Relaxed structures: BiSb3Se4Te2

Sheets with different numbers of (001) layers were taken from layered BiSb3Se4Te2, stacked as in the bulk. Indices refer to the conventional cell of the ordered crystal (Pm). On the hexagonal axes of the simpler crystal in which Sb and Bi aren't told apart, (001) is of the type {0001}. Each sheet stands free in vacuum, and its atoms and in-plane lattice relaxed.

A sheet of BiSb3Se4Te2 (Pm), 1 layer, relaxed in PBE+D3(BJ) (VASP):
10
Lattice="4.1079 0 0 0 7.1286 0 0 0 20.2057" pbc="T T F"
Se 2.054 1.108 6.474
Se 0 4.828 6.49
Sb 2.054 5.968 7.985
Bi 0 2.365 8.08
Te 0 7.09 10.131
Te 2.054 3.598 10.167
Sb 2.054 1.199 12.122
Sb 0 4.738 12.274
Se 0 2.369 13.686
Se 2.054 5.944 13.72

A sheet of BiSb3Se4Te2 (Pm), 2 layers, relaxed in PBE+D3(BJ) (VASP):
20
Lattice="4.1215 0 0 0 7.1526 0 0 0 29.8024" pbc="T T F"
Se 2.061 1.104 6.472
Se 0 4.84 6.493
Sb 2.061 5.98 7.978
Bi 0 2.365 8.067
Te 0 7.112 10.117
Te 2.061 3.604 10.155
Sb 2.061 1.202 12.095
Sb 0 4.755 12.246
Se 0 2.377 13.651
Se 2.061 5.958 13.707
Se 0 0.058 16.113
Se 2.061 3.497 16.097
Sb 2.061 1.212 17.615
Bi 0 4.752 17.701
Te 0 2.338 19.741
Te 2.061 5.986 19.776
Sb 2.061 3.585 21.735
Sb 0 7.138 21.873
Se 2.061 1.191 23.313
Se 0 4.756 23.281
